Relaxed structures: Ti3Al

Shear strain was applied to Ti3Al between [0001] and [1-100]. The strain is the decrease of the right angle between them, in hundredths of a radian. Only the atoms relaxed in the strained cells.

Ti3Al (P63/mmc), +1.2% shear strain between [0001] and [1-100], relaxed in r2SCAN (VASP):
{"group": "C2/m", "cell": {"a": 9.954, "b": 5.747, "c": 4.63, "beta": 90.69}, "sites": [["Al", "4i", 0.1666, 0.5, 0.25], ["Ti", "4i", 0.1707, 0, 0.2479], ["Ti", "8j", 0.0854, 0.256, 0.749]]}

Ti3Al (P63/mmc), +1.2% shear strain between [0001] and [1-100], relaxed in PBEsol (VASP):
{"group": "C2/m", "cell": {"a": 9.841, "b": 5.681, "c": 4.605, "beta": 90.69}, "sites": [["Al", "4i", 0.1666, 0.5, 0.25], ["Ti", "4i", 0.17, 0, 0.2479], ["Ti", "8j", 0.085, 0.255, 0.7489]]}

Ti3Al (P63/mmc), +1.2% shear strain between [0001] and [1-100], relaxed in LDA (GPAW):
{"group": "C2/m", "cell": {"a": 9.724, "b": 5.614, "c": 4.563, "beta": 90.69}, "sites": [["Al", "4i", 0.1666, 0.5, 0.25], ["Ti", "4i", 0.17, 0, 0.2477], ["Ti", "8j", 0.085, 0.2549, 0.7489]]}

Ti3Al (P63/mmc), +1.2% shear strain between [0001] and [1-100], relaxed in r2SCAN+rVV10 (VASP):
{"group": "C2/m", "cell": {"a": 9.932, "b": 5.734, "c": 4.621, "beta": 90.69}, "sites": [["Al", "4i", 0.1666, 0.5, 0.25], ["Ti", "4i", 0.1705, 0, 0.2477], ["Ti", "8j", 0.0853, 0.2557, 0.7489]]}

Ti3Al (P63/mmc), +2.4% shear strain between [0001] and [1-100], relaxed in r2SCAN (VASP):
{"group": "C2/m", "cell": {"a": 9.955, "b": 5.747, "c": 4.63, "beta": 91.38}, "sites": [["Al", "4i", 0.1666, 0.5, 0.2499], ["Ti", "4i", 0.1706, 0, 0.2459], ["Ti", "8j", 0.0854, 0.256, 0.7479]]}

Ti3Al (P63/mmc), +2.4% shear strain between [0001] and [1-100], relaxed in PBEsol (VASP):
{"group": "C2/m", "cell": {"a": 9.841, "b": 5.681, "c": 4.605, "beta": 91.38}, "sites": [["Al", "4i", 0.1666, 0.5, 0.2499], ["Ti", "4i", 0.1699, 0, 0.2458], ["Ti", "8j", 0.0851, 0.255, 0.7479]]}

Ti3Al (P63/mmc), +2.4% shear strain between [0001] and [1-100], relaxed in LDA (GPAW):
{"group": "C2/m", "cell": {"a": 9.725, "b": 5.614, "c": 4.564, "beta": 91.38}, "sites": [["Al", "4i", 0.1666, 0.5, 0.25], ["Ti", "4i", 0.17, 0, 0.2454], ["Ti", "8j", 0.085, 0.2549, 0.7477]]}

Ti3Al (P63/mmc), +2.4% shear strain between [0001] and [1-100], relaxed in r2SCAN+rVV10 (VASP):
{"group": "C2/m", "cell": {"a": 9.933, "b": 5.734, "c": 4.621, "beta": 91.38}, "sites": [["Al", "4i", 0.1665, 0.5, 0.2499], ["Ti", "4i", 0.1705, 0, 0.2456], ["Ti", "8j", 0.0854, 0.2557, 0.7477]]}

Ti3Al (P63/mmc), +3.6% shear strain between [0001] and [1-100], relaxed in r2SCAN (VASP):
{"group": "C2/m", "cell": {"a": 9.956, "b": 5.747, "c": 4.631, "beta": 92.06}, "sites": [["Al", "4i", 0.1664, 0.5, 0.2499], ["Ti", "4i", 0.1706, 0, 0.2439], ["Ti", "8j", 0.0856, 0.2558, 0.7469]]}

Ti3Al (P63/mmc), +3.6% shear strain between [0001] and [1-100], relaxed in PBEsol (VASP):
{"group": "C2/m", "cell": {"a": 9.842, "b": 5.681, "c": 4.606, "beta": 92.06}, "sites": [["Al", "4i", 0.1664, 0.5, 0.25], ["Ti", "4i", 0.1699, 0, 0.2437], ["Ti", "8j", 0.0852, 0.2548, 0.747]]}

Ti3Al (P63/mmc), +3.6% shear strain between [0001] and [1-100], relaxed in LDA (GPAW):
{"group": "C2/m", "cell": {"a": 9.726, "b": 5.614, "c": 4.564, "beta": 92.06}, "sites": [["Al", "4i", 0.1664, 0.5, 0.25], ["Ti", "4i", 0.17, 0, 0.243], ["Ti", "8j", 0.0852, 0.2547, 0.7465]]}

Ti3Al (P63/mmc), +3.6% shear strain between [0001] and [1-100], relaxed in r2SCAN+rVV10 (VASP):
{"group": "C2/m", "cell": {"a": 9.934, "b": 5.734, "c": 4.621, "beta": 92.06}, "sites": [["Al", "4i", 0.1664, 0.5, 0.2499], ["Ti", "4i", 0.1705, 0, 0.2437], ["Ti", "8j", 0.0855, 0.2555, 0.7466]]}
